Computed properties of CaCu2SiSe3Te (Amm2)

This crystal was built from MgCu2SiSe3Te (Cm) by replacing Mg by Ca, then rearranging the Se and Te atoms into a pattern of space group Cm.

PBEsol: plane-wave DFT (Quantum ESPRESSO), gave the structure
HSE06: hybrid DFT (VASP), at the PBEsol geometry
PET-MAD-S 1.6: machine-learned potential, relaxed for itself

Computing times, on virtual CPUs of a shared Intel Xeon server
Method | k-points | One run
PBEsol (Quantum ESPRESSO) | 4×4×3 | 3.4 min on 8 CPUs
r2SCAN (GPAW) | 4×4×3 | not given
rMS-RPBEl (VASP) | 4×4×3 | not given
B1WC (VASP) | 2×2×2 | not given
HSE06 (VASP) | 2×2×2 | not given
PET-MAD-S 1.6 | n/a | under 1 s on 1 CPU
One run is the wall time to compute the 16-atom cell from scratch, at fixed geometry with those k-points, plus any analysis of its bands, orbitals and charges, which differs between methods.

An atom moved by 0.9 Å as the cell relaxed, so its bonds may not be those that it was built with. Spin-orbit coupling is left out of the properties listed below, though the crystal holds Te.

{"space_group": "Amm2 (No. 38)", "abc_angstrom": [8.41, 8.905, 10.132], "angles": [90, 90, 90], "sites": [["Ca", "2b", 0.5, 0, 0.2325], ["Ca", "2a", 0, 0, 0.6482], ["Si", "2a", 0, 0, 0.2607], ["Si", "2b", 0.5, 0, 0.7379], ["Cu", "8f", 0.2461, 0.2493, 0.004], ["Se", "4c", 0.2168, 0, 0.3992], ["Te", "4c", 0.2533, 0, 0.8742], ["Se", "4e", 0.5, 0.2879, 0.1064], ["Se", "4d", 0, 0.1977, 0.1204]]}

At 0 K, PET-MAD-S 1.6 finds no imaginary vibration in a supercell of 64 atoms. In PBEsol another ordering, of space group Cm, lies 12 meV/atom lower.

Property | PBEsol | HSE06 | PET-MAD-S 1.6
Band gap (eV) | 0.80 | 1.94 | n/a
Formation energy (eV/atom) | −0.581 | n/a | −0.724
Volume per atom (Å³) | 23.71 | n/a | 24.29
Bulk modulus (GPa) | n/a | n/a | 54

In PBEsol the gap is direct in this ordered cell; the valence edge is mainly Se p and Cu d.